Crystal record: Ba2Y4Se3S3 (C2/m)

Ba2Y4Se3S3 was built from BaY2S3 (P-3m1) by replacing 50% of the S by Se in an ordered pattern.

r2SCAN: meta-GGA DFT (VASP), gave the structure
PBEsol: plane-wave DFT (VASP), relaxed for itself
SevenNet-l3i5: machine-learned potential, relaxed for itself

Computing times, on virtual CPUs of a shared AMD EPYC server
Method | k-points | One run
r2SCAN (VASP) | 7×7×7 | not given
r2SCAN (GPAW) | 7×7×7 | 28 min on 8 CPUs
PBEsol (VASP) | 7×7×7 | not given
TM (VASP) | 7×7×7 | not given
SevenNet-l3i5 | n/a | under 1 s on 1 CPU
One run is the wall time to compute the 12-atom cell from scratch, at fixed geometry with those k-points, plus any analysis of its bands, orbitals and charges, which differs between methods.

The formation energy's elemental references include the S8 molecule. The density of states is a broadened average over interpolated bands, and can be 20% or more from the value at the Fermi level itself.

data_Ba2Y4Se3S3
_symmetry_space_group_name_H-M 'C2/m'
_symmetry_Int_Tables_number 12
_cell_length_a 22.132
_cell_length_b 4.113
_cell_length_c 7.148
_cell_angle_alpha 90
_cell_angle_beta 108.8
_cell_angle_gamma 90
loop_
_atom_site_label
_atom_site_fract_x
_atom_site_fract_y
_atom_site_fract_z
Se1 0 0 0
S1 0 0.5 0.5
Se2 0.153 0 0.4883
S2 0.3538 0 0.0224
Y1 0.0742 0 0.7367
Y2 0.5755 0 0.2469
Ba1 0.2468 0 0.2336

Formation energy (eV/atom): r2SCAN gives −2.211, PBEsol gives −2.016, SevenNet-l3i5 gives −1.923
Volume per atom (Å³): r2SCAN gives 25.66, PBEsol gives 24.66, SevenNet-l3i5 gives 26.01
Bulk modulus (GPa): SevenNet-l3i5 gives 63
Density of states within 0.4 eV of E_F (states/eV per atom): r2SCAN gives 0.39, PBEsol gives 0.39

It has no band gap in r2SCAN, and the states at the Fermi level are mainly Y d.

At 0 K, SevenNet-l3i5 finds no imaginary vibration in a supercell of 24 atoms. Its r2SCAN energy of mixing from BaY2S3 and BaY2Se3 in the P-3m1 structure is +14 meV/atom.